Hf4AuCdC2 (P-6m2)

Hf4AuCdC2 was built from Hf4AuZnC2 (P-6m2) by replacing Zn by Cd.

Method
The geometry is from r2SCAN (VASP, 520 eV cutoff) under symmetry constraints. Single-point runs followed with TPSS (VASP). Values from PBEsol (VASP) and the machine-learned potential MACE-MPA-0 follow a separate relaxation.

Computing times, on virtual CPUs of a shared Intel Xeon server
Method | k-points | One run
r2SCAN (VASP) | 13×13×3 | 3.1 min on 4 CPUs
PBEsol (VASP) | 13×13×3 | 3.4 min on 1 CPU
TPSS (VASP) | 13×13×3 | 16 min on 1 CPU
TM (VASP) | 13×13×3 | 3.6 min on 4 CPUs
MACE-MPA-0 | n/a | under 1 s on 1 CPU
One run is the wall time to compute the 8-atom cell from scratch, at fixed geometry with those k-points, plus any analysis of its bands, orbitals and charges, which differs between methods.

The formation energy's elemental references include diamond-cubic C. The density of states is a broadened average over interpolated bands, and can be 20% or more from the value at the Fermi level itself.

Properties
Property | r2SCAN | PBEsol | MACE-MPA-0 | TPSS
Formation energy (eV/atom) | −0.762 | −0.693 | −0.692 | n/a
Volume per atom (Å³) | 16.88 | 16.51 | 17.07 | n/a
Bulk modulus (GPa) | n/a | n/a | 121 | n/a
Density of states at E_F (states/eV per atom) | 0.48 | 0.54 | n/a | 0.55

It has no band gap in r2SCAN, and the states at the Fermi level are mainly Hf d.

Stability
At 0 K, MACE-MPA-0 finds no imaginary vibration in a supercell of 32 atoms.

Structure
{"space_group": "P-6m2 (No. 187)", "abc_angstrom": [3.277, 3.277, 14.519], "angles": [90, 90, 120], "sites": [["C", "2h", 0.3333, 0.6667, 0.242], ["Cd", "1b", 0, 0, 0.5], ["Hf", "2i", 0.6667, 0.3333, 0.3264], ["Hf", "2g", 0, 0, 0.1533], ["Au", "1e", 0.6667, 0.3333, 0]]}